Relaxed structures: Li4Cl3Br

Biaxial strain was applied to Li4Cl3Br in the (010) plane. Positive strain is tensile. Indices refer to the conventional cell of the ordered crystal (C2/m). On the cubic axes of the simpler crystal in which Cl and Br aren't told apart, (010) is of the type {110}. The atoms and the rest of the lattice relaxed, so that the only stress is the imposed one.

Li4Cl3Br (C2/m), relaxed in PBE (SIESTA):
{"group": "C2/m", "cell": {"a": 12.296, "b": 3.709, "c": 6.433, "beta": 100.06}, "sites": [["Br", "2a", 0, 0, 0], ["Cl", "2d", 0, 0.5, 0.5], ["Cl", "4i", 0.2491, 0, 0.7462], ["Li", "4i", 0.1257, 0, 0.3857], ["Li", "4i", 0.1305, 0.5, 0.8654]]}

Li4Cl3Br (C2/m), -2.4% biaxial strain in the (010) plane, relaxed in PBEsol (VASP):
{"group": "C2/m", "cell": {"a": 11.787, "b": 3.7, "c": 6.169, "beta": 100.04}, "sites": [["Br", "2a", 0, 0, 0], ["Cl", "2d", 0, 0.5, 0.5], ["Cl", "4i", 0.2498, 0.5, 0.2527], ["Li", "4i", 0.1256, 0, 0.3868], ["Li", "4i", 0.1312, 0.5, 0.8666]]}

Li4Cl3Br (C2/m), -2.4% biaxial strain in the (010) plane, relaxed in PBE (SIESTA):
{"group": "C2/m", "cell": {"a": 12.002, "b": 3.762, "c": 6.278, "beta": 100.07}, "sites": [["Br", "2a", 0, 0, 0], ["Cl", "2d", 0, 0.5, 0.5], ["Cl", "4i", 0.2498, 0, 0.7471], ["Li", "4i", 0.1255, 0, 0.3865], ["Li", "4i", 0.1308, 0.5, 0.8673]]}

Li4Cl3Br (C2/m), -1.2% biaxial strain in the (010) plane, relaxed in PBEsol (VASP):
{"group": "C2/m", "cell": {"a": 11.931, "b": 3.671, "c": 6.245, "beta": 100.04}, "sites": [["Br", "2a", 0, 0, 0], ["Cl", "2d", 0, 0.5, 0.5], ["Cl", "4i", 0.2499, 0, 0.7469], ["Li", "4i", 0.1256, 0, 0.3864], ["Li", "4i", 0.131, 0.5, 0.866]]}

Li4Cl3Br (C2/m), -1.2% biaxial strain in the (010) plane, relaxed in PBE (SIESTA):
{"group": "C2/m", "cell": {"a": 12.15, "b": 3.734, "c": 6.355, "beta": 100.07}, "sites": [["Br", "2a", 0, 0, 0], ["Cl", "2d", 0, 0.5, 0.5], ["Cl", "4i", 0.2494, 0, 0.7465], ["Li", "4i", 0.1255, 0, 0.386], ["Li", "4i", 0.1308, 0.5, 0.866]]}

Li4Cl3Br (C2/m), +1.2% biaxial strain in the (010) plane, relaxed in PBEsol (VASP):
{"group": "C2/m", "cell": {"a": 12.221, "b": 3.622, "c": 6.397, "beta": 100.04}, "sites": [["Br", "2a", 0, 0, 0], ["Cl", "2d", 0, 0.5, 0.5], ["Cl", "4i", 0.2492, 0, 0.7459], ["Li", "4i", 0.1257, 0, 0.3854], ["Li", "4i", 0.1307, 0.5, 0.8639]]}

Li4Cl3Br (C2/m), +1.2% biaxial strain in the (010) plane, relaxed in PBE (SIESTA):
{"group": "C2/m", "cell": {"a": 12.445, "b": 3.687, "c": 6.509, "beta": 100.07}, "sites": [["Br", "2a", 0, 0, 0], ["Cl", "2d", 0, 0.5, 0.5], ["Cl", "4i", 0.2488, 0, 0.7457], ["Li", "4i", 0.1258, 0, 0.385], ["Li", "4i", 0.1303, 0.5, 0.8643]]}

Li4Cl3Br (C2/m), +2.4% biaxial strain in the (010) plane, relaxed in PBEsol (VASP):
{"group": "C2/m", "cell": {"a": 12.366, "b": 3.601, "c": 6.472, "beta": 100.04}, "sites": [["Br", "2a", 0, 0, 0], ["Cl", "2d", 0, 0.5, 0.5], ["Cl", "4i", 0.2487, 0, 0.7452], ["Li", "4i", 0.1257, 0, 0.3849], ["Li", "4i", 0.1304, 0.5, 0.8624]]}

Li4Cl3Br (C2/m), +2.4% biaxial strain in the (010) plane, relaxed in PBE (SIESTA):
{"group": "C2/m", "cell": {"a": 12.593, "b": 3.666, "c": 6.587, "beta": 100.07}, "sites": [["Br", "2a", 0, 0, 0], ["Cl", "2d", 0, 0.5, 0.5], ["Cl", "4i", 0.2482, 0, 0.7446], ["Li", "4i", 0.1262, 0, 0.3847], ["Li", "4i", 0.1296, 0.5, 0.8619]]}

Li4Cl3Br (C2/m), +2.4% biaxial strain in the (010) plane, other dimensions held, relaxed in PBEsol (VASP):
{"group": "C2/m", "cell": {"a": 12.366, "b": 3.645, "c": 6.472, "beta": 100.04}, "sites": [["Br", "2a", 0, 0, 0], ["Cl", "2d", 0, 0.5, 0.5], ["Cl", "4i", 0.2485, 0, 0.7453], ["Li", "4i", 0.1257, 0, 0.3854], ["Li", "4i", 0.1304, 0.5, 0.8627]]}

Li4Cl3Br (C2/m), +2.4% biaxial strain in the (010) plane, other dimensions held, relaxed in PBE (SIESTA):
{"group": "C2/m", "cell": {"a": 12.593, "b": 3.71, "c": 6.587, "beta": 100.07}, "sites": [["Br", "2a", 0, 0, 0], ["Cl", "2d", 0, 0.5, 0.5], ["Cl", "4i", 0.2479, 0, 0.7447], ["Li", "4i", 0.126, 0, 0.3853], ["Li", "4i", 0.1297, 0.5, 0.8625]]}
